Relaxed structures: B3AlSb3As

In B3AlSb3As, a fraction x of the Al atoms was replaced by In. Every composition used one cell of 16 atoms with 2 of these sites, and the atoms and the lattice relaxed.

B3AlSb3As (Pmm2), relaxed in optPBE-vdW (VASP):
{"group": "Pmm2", "cell": {"a": 3.81, "b": 3.823, "c": 11.026}, "sites": [["Al", "1d", 0.5, 0.5, 0.7354], ["As", "1c", 0.5, 0, 0.5971], ["B", "1a", 0, 0, 0.0161], ["B", "1a", 0, 0, 0.492], ["B", "1d", 0.5, 0.5, 0.2541], ["Sb", "1b", 0, 0.5, 0.3732], ["Sb", "1b", 0, 0.5, 0.8971], ["Sb", "1c", 0.5, 0, 0.135]]}

B6AlInSb6As2 (Fmm2), relaxed in PBEsol (VASP):
{"group": "Fmm2", "cell": {"a": 7.499, "b": 7.592, "c": 22.117}, "sites": [["Al", "4a", 0, 0, 0.6334], ["As", "8c", 0, 0.2404, 0.706], ["B", "4a", 0, 0, 0.3739], ["B", "4a", 0, 0, 0.872], ["B", "8b", 0.25, 0.25, 0.2562], ["B", "8b", 0.25, 0.25, 0.4898], ["In", "4a", 0, 0, 0.1324], ["Sb", "8c", 0, 0.2478, 0.9309], ["Sb", "8d", 0.2395, 0, 0.547], ["Sb", "8d", 0.2478, 0, 0.3143]]}

B6AlInSb6As2 (Fmm2), relaxed in optPBE-vdW (VASP):
{"group": "Fmm2", "cell": {"a": 7.65, "b": 7.7, "c": 22.415}, "sites": [["Al", "4a", 0, 0, 0.6328], ["As", "8c", 0, 0.24, 0.7053], ["B", "4a", 0, 0, 0.374], ["B", "4a", 0, 0, 0.8719], ["B", "8b", 0.25, 0.25, 0.2563], ["B", "8b", 0.25, 0.25, 0.4898], ["In", "4a", 0, 0, 0.1319], ["Sb", "8c", 0, 0.2477, 0.9312], ["Sb", "8d", 0.2397, 0, 0.5477], ["Sb", "8d", 0.2476, 0, 0.3144]]}

B3InSb3As (Pmm2), relaxed in r2SCAN (VASP):
{"group": "Pmm2", "cell": {"a": 3.79, "b": 3.837, "c": 11.278}, "sites": [["As", "1c", 0.5, 0, 0.582], ["B", "1a", 0, 0, 0.0243], ["B", "1a", 0, 0, 0.4833], ["B", "1d", 0.5, 0.5, 0.2541], ["In", "1d", 0.5, 0.5, 0.735], ["Sb", "1b", 0, 0.5, 0.3694], ["Sb", "1b", 0, 0.5, 0.9119], ["Sb", "1c", 0.5, 0, 0.14]]}

B3InSb3As (Pmm2), relaxed in PBEsol (VASP):
{"group": "Pmm2", "cell": {"a": 3.729, "b": 3.819, "c": 11.319}, "sites": [["As", "1c", 0.5, 0, 0.58], ["B", "1a", 0, 0, 0.025], ["B", "1a", 0, 0, 0.4826], ["B", "1d", 0.5, 0.5, 0.2538], ["In", "1d", 0.5, 0.5, 0.7335], ["Sb", "1b", 0, 0.5, 0.3695], ["Sb", "1b", 0, 0.5, 0.9147], ["Sb", "1c", 0.5, 0, 0.1409]]}

B3InSb3As (Pmm2), relaxed in optPBE-vdW (VASP):
{"group": "Pmm2", "cell": {"a": 3.799, "b": 3.878, "c": 11.527}, "sites": [["As", "1c", 0.5, 0, 0.5797], ["B", "1a", 0, 0, 0.0259], ["B", "1a", 0, 0, 0.4817], ["B", "1d", 0.5, 0.5, 0.2541], ["In", "1d", 0.5, 0.5, 0.7338], ["Sb", "1b", 0, 0.5, 0.3689], ["Sb", "1b", 0, 0.5, 0.9148], ["Sb", "1c", 0.5, 0, 0.1412]]}
